Computed properties of Sc3FeGa3Sn2 (P-62m)

The starting structure is a calculated one from the Alexandria database (agm002354776).

How was it computed?
The geometry is from r2SCAN (our DFT code, 500 eV cutoff) under symmetry constraints. Single-point runs followed with BEEF-vdW (VASP). Values from PBEsol (our DFT code) and the machine-learned potential PET-OMat-S follow a separate relaxation.

Computing times, on virtual CPUs of a shared Intel Xeon server
Method | k-points | One run
r2SCAN (our DFT code) | 6×6×9 | 2.3 min on 1 CPU
r2SCAN (VASP) | 6×6×9 | not given
PBEsol (our DFT code) | 6×6×9 | 83 s on 1 CPU
BEEF-vdW (VASP) | 6×6×9 | not given
r2SCAN+rVV10 (our DFT code) | 6×6×9 | 60 s on 1 CPU
HSE06 (our DFT code) | 6×6×9 | 96 s on 8 CPUs
PET-OMat-S | n/a | under 1 s on 1 CPU
PBEsol+DMFT (w2dynamics) | 8×6×6 | not given
One run is the wall time to compute the 9-atom cell from scratch, at fixed geometry with those k-points, plus any analysis of its bands, orbitals and charges, which differs between methods. DMFT's k-points and times are for primitive cells, which can have fewer atoms, and one run covers its bands and all the iterations of its loop.

The properties listed below are for a state with no moment on Fe. BEEF-vdW is a GGA with nonlocal correlation for dispersion forces, fitted with surface chemistry in mind. The density of states is a broadened average over interpolated bands, and can be 20% or more from the value at the Fermi level itself.

Where are the atoms?
data_Sc3FeGa3Sn2
_symmetry_space_group_name_H-M 'P-62m'
_symmetry_Int_Tables_number 189
_cell_length_a 6.994
_cell_length_b 6.994
_cell_length_c 4.069
_cell_angle_alpha 90
_cell_angle_beta 90
_cell_angle_gamma 120
loop_
_atom_site_label
_atom_site_fract_x
_atom_site_fract_y
_atom_site_fract_z
Sc1 0 0.3668 0
Fe1 0 0 0
Ga1 0 0.7802 0.5
Sn1 0.3333 0.6667 0.5

What does the calculation predict?
Property | r2SCAN | PBEsol | PET-OMat-S | BEEF-vdW
Formation energy (eV/atom) | −0.485 | −0.547 | −0.475 | n/a
Volume per atom (Å³) | 19.15 | 18.63 | 19.55 | n/a
Bulk modulus (GPa) | n/a | 86 | 74 | n/a
Density of states at E_F (states/eV per atom) | 0.19 | 0.34 | n/a | 0.32
Shear modulus (GPa) | n/a | 47 | 37 | n/a
Debye temperature from elasticity (K) | n/a | 342 | 304 | n/a
Highest phonon at Γ (cm⁻¹) | n/a | 254 | 242 | n/a

It has no band gap in r2SCAN. It has none in HSE06 either. Dynamical mean-field theory (PBEsol+DMFT in w2dynamics; U = 6.6 eV and J = 0.82 eV on Fe d) describes the paramagnet at 600 K. Such results depend on U and J. The paramagnet is a Fermi liquid. It has a mass enhancement of 1.1 and no large unscreened d moment.

What is known of its stability?
At 0 K, PBEsol finds no imaginary vibration at the zone centre.